Relaxed structures: SnGeO2

Biaxial strain was applied to SnGeO2 in the (001) plane. Positive strain is tensile. The atoms and the rest of the lattice relaxed, so that the only stress is the imposed one.

SnGeO2 (P4/nmm), -1.5% biaxial strain in the (001) plane, relaxed in rev-vdW-DF2 (VASP):
{"group": "P4/nmm", "origin": 2, "cell": {"a": 3.673, "c": 9.311}, "sites": [["Ge", "2c", 0.25, 0.25, 0.1083], ["O", "2a", 0.25, 0.75, 0], ["O", "2b", 0.25, 0.75, 0.5], ["Sn", "2c", 0.25, 0.25, 0.6309]]}

SnGeO2 (P4/nmm), -0.75% biaxial strain in the (001) plane, relaxed in rev-vdW-DF2 (VASP):
{"group": "P4/nmm", "origin": 2, "cell": {"a": 3.701, "c": 9.265}, "sites": [["Ge", "2c", 0.25, 0.25, 0.1078], ["O", "2a", 0.25, 0.75, 0], ["O", "2b", 0.25, 0.75, 0.5], ["Sn", "2c", 0.25, 0.25, 0.6306]]}

SnGeO2 (P4/nmm), +0.75% biaxial strain in the (001) plane, relaxed in rev-vdW-DF2 (VASP):
{"group": "P4/nmm", "origin": 2, "cell": {"a": 3.757, "c": 9.183}, "sites": [["Ge", "2c", 0.25, 0.25, 0.1066], ["O", "2a", 0.25, 0.75, 0], ["O", "2b", 0.25, 0.75, 0.5], ["Sn", "2c", 0.25, 0.25, 0.6299]]}

SnGeO2 (P4/nmm), +1.5% biaxial strain in the (001) plane, other dimensions held, relaxed in rev-vdW-DF2 (VASP):
{"group": "P4/nmm", "origin": 2, "cell": {"a": 3.785, "c": 9.225}, "sites": [["Ge", "2c", 0.25, 0.25, 0.1052], ["O", "2a", 0.25, 0.75, 0], ["O", "2b", 0.25, 0.75, 0.5], ["Sn", "2c", 0.25, 0.25, 0.6286]]}
